Relaxed structures: AuCuZn2

In AuCuZn2, every Cu atom was replaced by Sc or Ag. Each began in the structure of AuCuZn2, and the atoms and the lattice relaxed within its symmetry.

AuScZn2 (Fm-3m), relaxed in PBE (Quantum ESPRESSO):
{"group": "Fm-3m", "cell": {"a": 6.417}, "sites": [["Au", "4a", 0, 0, 0], ["Sc", "4b", 0, 0, 0.5], ["Zn", "8c", 0.25, 0.25, 0.25]]}

AuAgZn2 (Fm-3m), held on the lattice of AuCuZn2, relaxed in PBE (Quantum ESPRESSO):
{"group": "Fm-3m", "cell": {"a": 6.164}, "sites": [["Ag", "4b", 0, 0, 0.5], ["Au", "4a", 0, 0, 0], ["Zn", "8c", 0.25, 0.25, 0.25]]}
